Monoclinic Rb3NaAu2As2 from first principles

Rb3NaAu2As2 was built from K3NaAu2Sb2 (Pm) by replacing K by Rb, then replacing Sb by Bi, then replacing Bi by As.

How was it computed?
VASP relaxed the cell in HSE06, with PBE PAW potentials (Na_pv, As, Rb_sv, Au), a 450 eV cutoff, Gaussian smearing of 0.02 eV, 25% exact exchange screened at 0.2 1/Å, and energies, forces and stresses corrected to twice the k-points along each axis by r2SCAN's change. A copy was also relaxed with r2SCAN (VASP) and the machine-learned potential PET-MAD-S 1.6.

Computing times, on virtual CPUs of a shared Intel Xeon server
Method | k-points | One run
HSE06 (VASP) | 3×3×3 | 5.8 min on 8 CPUs
r2SCAN (VASP) | 4×4×4 | 4.6 min on 1 CPU
r2SCAN+D3(BJ) (VASP) | 4×4×4 | 6.8 min on 1 CPU
r2SCANh (VASP) | 3×2×2 | 1.7 min on 4 CPUs
PET-MAD-S 1.6 | n/a | under 1 s on 1 CPU
One run is the wall time to compute the 8-atom cell from scratch, at fixed geometry with those k-points, plus any analysis of its bands, orbitals and charges, which differs between methods. Semilocal runs correct the energies, forces and stresses of HSE06 (VASP) for a coarse k-mesh, and a single run's time leaves them out.

The HSE06 k-mesh is coarse, which can put its gap about 0.05 eV off.

Where are the atoms?
The crystal is monoclinic (Pm). Its primitive cell in extended XYZ format, in Å:
8
Lattice="-6.4734 0 -0.1113 0 6.2882 0 1.71 0 -6.1847" pbc="T T T"
Na -1.657 3.144 -2.292
Rb -0.061 0 -0.095
Rb -3.654 0 -2.21
Rb -5.039 3.144 -4.17
As -0.502 0 -3.515
As -4.258 3.144 -0.628
Au -1.627 1.557 -5.123
Au -1.627 4.731 -5.123

What does the calculation predict?
Property | HSE06 | r2SCAN | PET-MAD-S 1.6
Band gap (eV) | 1.30 | 1.04 | n/a
Formation energy (eV/atom) | −0.504 | −0.575 | −0.566
Volume per atom (Å³) | 31.62 | 30.95 | 30.66
Harmonic-mean electron mass (m_e) | n/a | 0.335 | n/a
Harmonic-mean hole mass (m_e) | n/a | 1.55 | n/a

In HSE06 the gap is indirect. LDA in the program GPAW disagrees on the band gap, giving 0.65 eV. MS1 in the program VASP has no result, as its relaxation didn't settle in 14 steps.

What is known of its stability?
At 0 K, PET-MAD-S 1.6 finds almost no stiffness against one strain.